Computed properties of HfTiIn2 (P4mm)

The starting structure is that of TiCd (P4/nmm), with Cd replaced by In and half of the Ti replaced by Hf in one ordered arrangement.

How was it computed?
We optimised the atoms and lattice with plane-wave PBEsol in Quantum ESPRESSO, keeping the symmetry. For comparison we relaxed it with the machine-learned potential SevenNet-0 and PBE (VASP).

Computing times, on virtual CPUs of a shared server
Method | k-points | One run
PBEsol (Quantum ESPRESSO) | 12×12×4 | 80 s on 4 CPUs
PBE (VASP) | 12×12×4 | not given
SCAN (VASP) | 12×12×4 | not given
SevenNet-0 | n/a | under 1 s on 1 CPU
One run is the wall time to compute the 4-atom cell from scratch, at fixed geometry with those k-points, plus any analysis of its bands, orbitals and charges, which differs between methods.

A machine-learned potential finds that this structure, once disturbed, distorts and gains at least 56 meV per atom. The density of states is a broadened average over interpolated bands, and can be 20% or more from the value at the Fermi level itself. The Fermi velocity is from interpolated bands, which at times puts it 10 to 20% too low.

What does the calculation predict?
Property | Method and value
Formation energy (eV/atom) | PBEsol gives −0.052, SevenNet-0 gives −0.104
Volume per atom (Å³) | PBEsol gives 20.85, SevenNet-0 gives 22.28, PBE gives 21.95
Density of states at E_F (states/eV per atom) | PBEsol gives 0.78, PBE gives 0.80
Mean Fermi velocity (10⁵ m/s) | PBEsol gives 3.6, PBE gives 3.6

It has no band gap in PBEsol, and the states at the Fermi level are mainly Ti d and Hf d.

What is known of its stability?
At 0 K, SevenNet-0 finds it unstable against strain.

Where are the atoms?
The crystal is tetragonal (P4mm). Its primitive cell in POSCAR format:
HfTiIn2
1.0
3.049 0 0
0 3.049 0
0 0 8.9721
Ti In Hf
1 2 1
Direct
0.5 0.5 0.617
0 0 0.8528
0.5 0.5 0.1337
0 0 0.3965